Fe2Ni4SeS3 (Cm)

Fe2Ni4SeS3 was modelled from FePd2Se2 (Ibam) by replacing 75% of the Se by S in an ordered pattern, then replacing Pd by Ni.

How was it computed?
r2SCAN: meta-GGA DFT (our DFT code), gave the structure
HSE06: hybrid DFT (our DFT code), at the r2SCAN geometry
PBEsol: plane-wave DFT (our DFT code), relaxed for itself
PET-OMat-S: machine-learned potential, relaxed for itself

Computing times, on virtual CPUs of a shared AMD EPYC server
Method | k-points | One run
r2SCAN (our DFT code) | 9×9×9 | 2.1 min on 2 CPUs
r2SCAN (VASP) | 9×9×9 | not given
PBEsol (our DFT code) | 9×9×9 | 2.7 min on 1 CPU
r2SCAN+rVV10 (our DFT code) | 9×9×9 | 91 s on 2 CPUs
HSE06 (our DFT code) | 9×9×9 | 1.9 min on 16 CPUs
PET-OMat-S | n/a | under 1 s on 1 CPU
PBEsol+DMFT (w2dynamics) | 8×8×8 | not given
One run is the wall time to compute the 10-atom cell from scratch, at fixed geometry with those k-points, plus any analysis of its bands, orbitals and charges, which differs between methods. DMFT's k-points and times are for primitive cells, which can have fewer atoms, and one run covers its bands and all the iterations of its loop.

The properties listed below are for a state with no moment on Fe or Ni. The formation energy's elemental references include the S8 molecule. HSE06 tends to make a metal's bands too wide and its moments too large, so a GGA is often nearer to measurement. The density of states is a broadened average over interpolated bands, and can be 20% or more from the value at the Fermi level itself. A review of the runs doubts the density of states, formation energy and band gap from HSE06 (our DFT code), as the run may have ended in a false, metastable or unconverged electronic or spin state.

Where are the atoms?
The crystal is monoclinic (Cm). Its primitive cell in extended XYZ format, in Å:
10
Lattice="4.6995 -2.7412 -2.4015 -4.6995 2.7412 -2.4015 4.7135 2.7666 2.4015" pbc="T T T"
Fe 4.66 2.739 -1.218
Fe 4.66 2.739 1.218
Se 1.386 1.251 -2.401
S 3.385 1.521 0
S 3.34 -1.523 -2.401
S 1.322 4.284 0
Ni 3.706 0.588 -2.401
Ni 1.137 2.125 0
Ni 5.78 0.754 0
Ni -1.095 2.123 -2.401

What does the calculation predict?
Property | r2SCAN | HSE06 | PBEsol | PET-OMat-S
Formation energy (eV/atom) | −0.222 | n/a | −0.402 | −0.269
Volume per atom (Å³) | 12.45 | n/a | 12.10 | 12.63
Density of states at E_F (states/eV per atom) | 0.54 | 0.20 | 0.56 | n/a

It has no band gap in r2SCAN, and the states at the Fermi level are mainly Ni d and Fe d. It has none in HSE06 either. Dynamical mean-field theory (PBEsol+DMFT in w2dynamics; U = 6.6 eV and J = 0.82 eV on Fe d; U = 8.5 eV and J = 0.93 eV on Ni d; a static U of 3 eV on S p and 3 eV on Se p) describes the paramagnet at 600 K. Such results depend on U and J, and some true Mott insulators stay metals. The paramagnet is a Fermi liquid. It has a mass enhancement of 1.6 and no large unscreened d moment.

What is known of its stability?
At 0 K, PET-OMat-S finds it unstable, with imaginary vibration at the zone centre (down to 35i cm⁻¹).